Relaxed structures: Sr2PdCu4Sb3

In Sr2PdCu4Sb3, one Sb atom in 9 (4-fold site) was replaced by Ga, As or Bi. All runs used one cell of 30 atoms, in which the atoms and the lattice relaxed.

Sr2PdCu4Sb3 (C222), relaxed in r2SCAN:
{"group": "C222", "cell": {"a": 6.238, "b": 6.261, "c": 10.758}, "sites": [["Cu", "2c", 0, 0.5, 0.5], ["Cu", "2d", 0, 0, 0.5], ["Cu", "4k", 0.25, 0.25, 0.8725], ["Pd", "2a", 0, 0, 0], ["Sb", "2b", 0, 0.5, 0], ["Sb", "4k", 0.25, 0.25, 0.6341], ["Sr", "4k", 0.25, 0.25, 0.2473]]}

Sr2PdCu4Sb3 (C222), relaxed in PBEsol:
{"group": "C222", "cell": {"a": 6.162, "b": 6.179, "c": 10.697}, "sites": [["Cu", "2c", 0, 0.5, 0.5], ["Cu", "2d", 0, 0, 0.5], ["Cu", "4k", 0.25, 0.25, 0.8709], ["Pd", "2a", 0, 0, 0], ["Sb", "2b", 0, 0.5, 0], ["Sb", "4k", 0.25, 0.25, 0.6338], ["Sr", "4k", 0.25, 0.25, 0.2469]]}

Sr2PdCu4Sb3 (C222), relaxed in HSE06:
{"group": "C222", "cell": {"a": 6.237, "b": 6.274, "c": 10.88}, "sites": [["Cu", "2c", 0, 0.5, 0.5], ["Cu", "2d", 0, 0, 0.5], ["Cu", "4k", 0.25, 0.25, 0.8704], ["Pd", "2a", 0, 0, 0], ["Sb", "2b", 0, 0.5, 0], ["Sb", "4k", 0.25, 0.25, 0.6345], ["Sr", "4k", 0.25, 0.25, 0.2481]]}

Ga substituting for Sb (4-fold site) in Sr2PdCu4Sb3 (C222), 1 in 9, relaxed in r2SCAN:
{"group": "C222", "cell": {"a": 6.273, "b": 18.782, "c": 10.575}, "sites": [["Cu", "2c", 0, 0.5, 0.5], ["Cu", "2d", 0, 0, 0.5], ["Cu", "4h", 0, 0.1628, 0.5], ["Cu", "4h", 0, 0.3373, 0.5], ["Cu", "4k", 0.25, 0.25, 0.87], ["Cu", "8l", 0.2416, 0.4191, 0.1175], ["Ga", "2b", 0, 0.5, 0], ["Pd", "2a", 0, 0, 0], ["Pd", "4g", 0, 0.3326, 0], ["Sb", "4g", 0, 0.1682, 0], ["Sb", "4k", 0.25, 0.25, 0.6289], ["Sb", "8l", 0.2485, 0.4186, 0.3608], ["Sr", "4k", 0.25, 0.25, 0.2506], ["Sr", "8l", 0.2496, 0.0843, 0.7575]]}

Ga substituting for Sb (4-fold site) in Sr2PdCu4Sb3 (C222), 1 in 9, relaxed in PBEsol:
{"group": "C222", "cell": {"a": 6.196, "b": 18.563, "c": 10.51}, "sites": [["Cu", "2c", 0, 0.5, 0.5], ["Cu", "2d", 0, 0, 0.5], ["Cu", "4h", 0, 0.1619, 0.5], ["Cu", "4h", 0, 0.3381, 0.5], ["Cu", "4k", 0.25, 0.25, 0.8668], ["Cu", "8l", 0.2417, 0.4187, 0.1184], ["Ga", "2b", 0, 0.5, 0], ["Pd", "2a", 0, 0, 0], ["Pd", "4g", 0, 0.3315, 0], ["Sb", "4g", 0, 0.1689, 0], ["Sb", "4k", 0.25, 0.25, 0.6271], ["Sb", "8l", 0.2486, 0.4188, 0.3604], ["Sr", "4k", 0.25, 0.25, 0.2514], ["Sr", "8l", 0.2497, 0.0844, 0.7584]]}

Ga substituting for Sb (4-fold site) in Sr2PdCu4Sb3 (C222), 1 in 9, relaxed in HSE06:
{"group": "C222", "cell": {"a": 6.278, "b": 18.885, "c": 10.676}, "sites": [["Cu", "2c", 0, 0.5, 0.5], ["Cu", "2d", 0, 0, 0.5], ["Cu", "4h", 0, 0.161, 0.5], ["Cu", "4h", 0, 0.3391, 0.5], ["Cu", "4k", 0.25, 0.25, 0.8629], ["Cu", "8l", 0.2437, 0.4173, 0.1167], ["Ga", "2b", 0, 0.5, 0], ["Pd", "2a", 0, 0, 0], ["Pd", "4g", 0, 0.3296, 0], ["Sb", "4g", 0, 0.1713, 0], ["Sb", "4k", 0.25, 0.25, 0.6254], ["Sb", "8l", 0.2472, 0.4195, 0.3582], ["Sr", "4k", 0.25, 0.25, 0.2553], ["Sr", "8l", 0.2466, 0.0855, 0.757]]}

As substituting for Sb (4-fold site) in Sr2PdCu4Sb3 (C222), 1 in 9, relaxed in r2SCAN:
{"group": "C222", "cell": {"a": 6.258, "b": 18.754, "c": 10.613}, "sites": [["As", "2b", 0, 0.5, 0], ["Cu", "2c", 0, 0.5, 0.5], ["Cu", "2d", 0, 0, 0.5], ["Cu", "4h", 0, 0.1616, 0.5], ["Cu", "4h", 0, 0.3381, 0.5], ["Cu", "4k", 0.25, 0.25, 0.8664], ["Cu", "8l", 0.2341, 0.4194, 0.1153], ["Pd", "2a", 0, 0, 0], ["Pd", "4g", 0, 0.3274, 0], ["Sb", "4g", 0, 0.1678, 0], ["Sb", "4k", 0.25, 0.25, 0.6275], ["Sb", "8l", 0.2496, 0.4183, 0.3603], ["Sr", "4k", 0.25, 0.25, 0.2516], ["Sr", "8l", 0.248, 0.4171, 0.7604]]}

As substituting for Sb (4-fold site) in Sr2PdCu4Sb3 (C222), 1 in 9, relaxed in PBEsol:
{"group": "C222", "cell": {"a": 6.177, "b": 18.555, "c": 10.542}, "sites": [["As", "2b", 0, 0.5, 0], ["Cu", "2c", 0, 0.5, 0.5], ["Cu", "2d", 0, 0, 0.5], ["Cu", "4h", 0, 0.1603, 0.5], ["Cu", "4h", 0, 0.3393, 0.5], ["Cu", "4k", 0.25, 0.25, 0.8626], ["Cu", "8l", 0.234, 0.4188, 0.1159], ["Pd", "2a", 0, 0, 0], ["Pd", "4g", 0, 0.3264, 0], ["Sb", "4g", 0, 0.1689, 0], ["Sb", "4k", 0.25, 0.25, 0.6249], ["Sb", "8l", 0.2497, 0.4187, 0.3594], ["Sr", "4k", 0.25, 0.25, 0.2527], ["Sr", "8l", 0.2483, 0.4168, 0.7616]]}

As substituting for Sb (4-fold site) in Sr2PdCu4Sb3 (C222), 1 in 9, relaxed in HSE06:
{"group": "C222", "cell": {"a": 6.271, "b": 18.775, "c": 10.724}, "sites": [["As", "2b", 0, 0.5, 0], ["Cu", "2c", 0, 0.5, 0.5], ["Cu", "2d", 0, 0, 0.5], ["Cu", "4h", 0, 0.1613, 0.5], ["Cu", "4h", 0, 0.3383, 0.5], ["Cu", "4k", 0.25, 0.25, 0.8631], ["Cu", "8l", 0.2338, 0.4191, 0.1169], ["Pd", "2a", 0, 0, 0], ["Pd", "4g", 0, 0.3263, 0], ["Sb", "4g", 0, 0.1687, 0], ["Sb", "4k", 0.25, 0.25, 0.6271], ["Sb", "8l", 0.2495, 0.4183, 0.3595], ["Sr", "4k", 0.25, 0.25, 0.253], ["Sr", "8l", 0.2487, 0.4171, 0.7604]]}

Bi substituting for Sb (4-fold site) in Sr2PdCu4Sb3 (C222), 1 in 9, relaxed in r2SCAN:
{"group": "C222", "cell": {"a": 6.276, "b": 18.748, "c": 10.793}, "sites": [["Bi", "2b", 0, 0.5, 0], ["Cu", "2c", 0, 0.5, 0.5], ["Cu", "2d", 0, 0, 0.5], ["Cu", "4h", 0, 0.1671, 0.5], ["Cu", "4h", 0, 0.333, 0.5], ["Cu", "4k", 0.25, 0.25, 0.8712], ["Cu", "8l", 0.2428, 0.0859, 0.1302], ["Pd", "2a", 0, 0, 0], ["Pd", "4g", 0, 0.3322, 0], ["Sb", "4g", 0, 0.1676, 0], ["Sb", "4k", 0.25, 0.25, 0.6338], ["Sb", "8l", 0.2499, 0.4165, 0.367], ["Sr", "4k", 0.25, 0.25, 0.2483], ["Sr", "8l", 0.2494, 0.0836, 0.7509]]}

Bi substituting for Sb (4-fold site) in Sr2PdCu4Sb3 (C222), 1 in 9, relaxed in PBEsol:
{"group": "C222", "cell": {"a": 6.196, "b": 18.525, "c": 10.731}, "sites": [["Bi", "2b", 0, 0.5, 0], ["Cu", "2c", 0, 0.5, 0.5], ["Cu", "2d", 0, 0, 0.5], ["Cu", "4h", 0, 0.1669, 0.5], ["Cu", "4h", 0, 0.3331, 0.5], ["Cu", "4k", 0.25, 0.25, 0.8692], ["Cu", "8l", 0.2429, 0.086, 0.1315], ["Pd", "2a", 0, 0, 0], ["Pd", "4g", 0, 0.332, 0], ["Sb", "4g", 0, 0.1679, 0], ["Sb", "4k", 0.25, 0.25, 0.6332], ["Sb", "8l", 0.2499, 0.4166, 0.3672], ["Sr", "4k", 0.25, 0.25, 0.2482], ["Sr", "8l", 0.2494, 0.0836, 0.7514]]}

Bi substituting for Sb (4-fold site) in Sr2PdCu4Sb3 (C222), 1 in 9, relaxed in HSE06:
{"group": "C222", "cell": {"a": 6.287, "b": 18.757, "c": 10.917}, "sites": [["Bi", "2b", 0, 0.5, 0], ["Cu", "2c", 0, 0.5, 0.5], ["Cu", "2d", 0, 0, 0.5], ["Cu", "4h", 0, 0.1669, 0.5], ["Cu", "4h", 0, 0.3331, 0.5], ["Cu", "4k", 0.25, 0.25, 0.8684], ["Cu", "8l", 0.2428, 0.0862, 0.132], ["Pd", "2a", 0, 0, 0], ["Pd", "4g", 0, 0.3318, 0], ["Sb", "4g", 0, 0.168, 0], ["Sb", "4k", 0.25, 0.25, 0.6338], ["Sb", "8l", 0.2499, 0.4166, 0.3664], ["Sr", "4k", 0.25, 0.25, 0.2496], ["Sr", "8l", 0.2495, 0.0836, 0.7498]]}
